Relaxed structures: BaHfNi4Al6

In BaHfNi4Al6, one Ni atom in 12 (site 1 of 2) was replaced by Co or Pt. All runs used one cell of 36 atoms, in which the atoms and the lattice relaxed.

Co substituting for Ni (site 1 of 2) in BaHfNi4Al6 (P6/mmm), 1 in 12, spin-polarized, relaxed in PBEsol (VASP):
{"group": "R32", "cell": {"a": 9.121, "c": 23.798}, "sites": [["Al", "18f", 0.0001, 0.8337, 0.0851], ["Al", "18f", 0.0006, 0.8335, 0.4197], ["Al", "18f", 0.0007, 0.834, 0.2475], ["Ba", "9d", 0, 0.3331, 0], ["Co", "3a", 0, 0, 0], ["Hf", "9e", 0, 0.333, 0.5], ["Ni", "3b", 0, 0, 0.5], ["Ni", "6c", 0, 0, 0.1664], ["Ni", "6c", 0, 0, 0.3334], ["Ni", "9d", 0, 0.6653, 0], ["Ni", "9e", 0, 0.662, 0.5]]}

Pt substituting for Ni (site 1 of 2) in BaHfNi4Al6 (P6/mmm), 1 in 12, relaxed in PBEsol (VASP):
{"group": "R32", "cell": {"a": 9.16, "c": 23.891}, "sites": [["Al", "18f", 0.0001, 0.832, 0.9123], ["Al", "18f", 0.001, 0.8337, 0.753], ["Al", "18f", 0.0011, 0.8343, 0.581], ["Ba", "9d", 0, 0.3382, 0], ["Hf", "9e", 0, 0.3311, 0.5], ["Ni", "3b", 0, 0, 0.5], ["Ni", "6c", 0, 0, 0.167], ["Ni", "6c", 0, 0, 0.3332], ["Ni", "9d", 0, 0.6665, 0], ["Ni", "9e", 0, 0.6716, 0.5], ["Pt", "3a", 0, 0, 0]]}
